Relaxed structures: CdO

The outermost plane of Cd on both faces of a (110) film of CdO was replaced by Mg or Hg. The film has 10 atoms in its cell. They relaxed, at the in-plane lattice that an earlier step gave it.

A (110) film of CdO, about 8 Å thick, relaxed in PBEsol (GPAW) (doubtful):
10
Lattice="3.3284 0 0 0 4.707 0 0 0 19.6556" pbc="T T F"
O 1.664 0 6.627
Cd 1.664 2.354 6.616
Cd 0 0 8.131
O 0 2.354 8.157
O 1.664 0 9.828
Cd 1.664 2.354 9.828
Cd 0 0 11.525
O 0 2.354 11.498
O 1.664 0 13.029
Cd 1.664 2.354 13.04

A (110) film of CdO, about 8 Å thick, with Mg for the outermost Cd, relaxed in PBEsol (GPAW):
10
Lattice="3.3284 0 0 0 4.707 0 0 0 19.4938" pbc="T T F"
O 1.664 0 6.573
Mg 1.664 2.354 6.797
O 0 2.354 7.945
Cd 0 0 8.012
O 1.664 0 9.747
Cd 1.664 2.354 9.747
Cd 0 0 11.482
O 0 2.354 11.549
Mg 1.664 2.354 12.697
O 1.664 0 12.921

A (110) film of CdO, about 8 Å thick, with Hg for the outermost Cd, relaxed in PBEsol (GPAW):
10
Lattice="3.3284 0 0 0 4.707 0 0 0 19.4938" pbc="T T F"
Hg 1.664 2.354 6.381
O 1.664 0 6.553
Cd 0 0 8.065
O 0 2.354 8.136
O 1.664 0 9.747
Cd 1.664 2.354 9.747
Cd 0 0 11.429
O 0 2.354 11.357
O 1.664 0 12.941
Hg 1.664 2.354 13.113
